Relaxed structures: Mg2Zn2SeTe3

In Mg2Zn2SeTe3, every Mg atom was replaced by Be, Ca or Cd. Each began in the structure of Mg2Zn2SeTe3, and the atoms and the lattice relaxed within its symmetry.

Mg2Zn2SeTe3 (Cm), relaxed in AM05 (SIESTA):
{"group": "Cm", "cell": {"a": 14.639, "b": 4.373, "c": 7.613, "beta": 100.32}, "sites": [["Mg", "2a", 0.11, 0, 0.3665], ["Mg", "2a", 0.3788, 0.5, 0.6135], ["Se", "2a", 0.4296, 0.5, 0.3001], ["Te", "2a", 0.1843, 0.5, 0.5657], ["Te", "2a", 0.1932, 0, 0.0622], ["Te", "2a", 0.4454, 0, 0.8286], ["Zn", "2a", 0.1307, 0.5, 0.8792], ["Zn", "2a", 0.3781, 0, 0.1342]]}

Be2Zn2SeTe3 (Cm), relaxed in PBEsol (our DFT code):
{"group": "Cm", "cell": {"a": 13.319, "b": 4.05, "c": 7.041, "beta": 99.58}, "sites": [["Be", "2a", 0.1235, 0, 0.3961], ["Be", "2a", 0.3834, 0.5, 0.62], ["Se", "2a", 0.0536, 0, 0.6667], ["Te", "2a", 0.0723, 0.5, 0.207], ["Te", "2a", 0.3102, 0, 0.4579], ["Te", "2a", 0.3155, 0.5, 0.9167], ["Zn", "2a", 0.1169, 0.5, 0.8536], ["Zn", "2a", 0.3746, 0, 0.1319]]}

Ca2Zn2SeTe3 (Cm), relaxed in PBEsol (our DFT code):
{"group": "Cm", "cell": {"a": 15.494, "b": 4.252, "c": 7.059, "beta": 98.85}, "sites": [["Ca", "2a", 0.0752, 0, 0.2171], ["Ca", "2a", 0.3447, 0.5, 0.7391], ["Se", "2a", 0.4212, 0.5, 0.3929], ["Te", "2a", 0.1726, 0.5, 0.4682], ["Te", "2a", 0.2359, 0, 0.9748], ["Te", "2a", 0.484, 0, 0.9146], ["Zn", "2a", 0.1386, 0.5, 0.8097], ["Zn", "2a", 0.3779, 0, 0.2336]]}

Cd2Zn2SeTe3 (Cm), relaxed in PBEsol (our DFT code):
{"group": "Cm", "cell": {"a": 14.502, "b": 4.344, "c": 7.574, "beta": 100.03}, "sites": [["Cd", "2a", 0.1209, 0, 0.3844], ["Cd", "2a", 0.389, 0.5, 0.6358], ["Se", "2a", 0.0733, 0, 0.7072], ["Te", "2a", 0.0527, 0.5, 0.1671], ["Te", "2a", 0.3061, 0.5, 0.9424], ["Te", "2a", 0.3168, 0, 0.4291], ["Zn", "2a", 0.1221, 0.5, 0.8662], ["Zn", "2a", 0.3692, 0, 0.1179]]}

Cd2Zn2SeTe3 (Cm), relaxed in AM05 (SIESTA):
{"group": "Cm", "cell": {"a": 14.692, "b": 4.402, "c": 7.662, "beta": 100.14}, "sites": [["Cd", "2a", 0.1114, 0, 0.3643], ["Cd", "2a", 0.3787, 0.5, 0.6171], ["Se", "2a", 0.4275, 0.5, 0.2953], ["Te", "2a", 0.1835, 0.5, 0.5686], ["Te", "2a", 0.1935, 0, 0.058], ["Te", "2a", 0.4467, 0, 0.8318], ["Zn", "2a", 0.1307, 0.5, 0.8802], ["Zn", "2a", 0.378, 0, 0.1347]]}

Cd2Zn2SeTe3 (Cm), held on the lattice of Mg2Zn2SeTe3, relaxed in r2SCAN (our DFT code):
{"group": "Cm", "cell": {"a": 14.517, "b": 4.345, "c": 7.565, "beta": 100.2}, "sites": [["Cd", "2a", 0.1105, 0, 0.3631], ["Cd", "2a", 0.379, 0.5, 0.6157], ["Se", "2a", 0.4262, 0.5, 0.2922], ["Te", "2a", 0.183, 0.5, 0.571], ["Te", "2a", 0.1944, 0, 0.0576], ["Te", "2a", 0.4478, 0, 0.834], ["Zn", "2a", 0.1311, 0.5, 0.8825], ["Zn", "2a", 0.378, 0, 0.1338]]}

Cd2Zn2SeTe3 (Cm), held on the lattice of Mg2Zn2SeTe3, relaxed in PBEsol (our DFT code):
{"group": "Cm", "cell": {"a": 14.44, "b": 4.312, "c": 7.531, "beta": 100.15}, "sites": [["Cd", "2a", 0.1107, 0, 0.3635], ["Cd", "2a", 0.3789, 0.5, 0.6154], ["Se", "2a", 0.4265, 0.5, 0.2927], ["Te", "2a", 0.1833, 0.5, 0.5711], ["Te", "2a", 0.1942, 0, 0.058], ["Te", "2a", 0.4475, 0, 0.8334], ["Zn", "2a", 0.1308, 0.5, 0.8822], ["Zn", "2a", 0.378, 0, 0.1338]]}
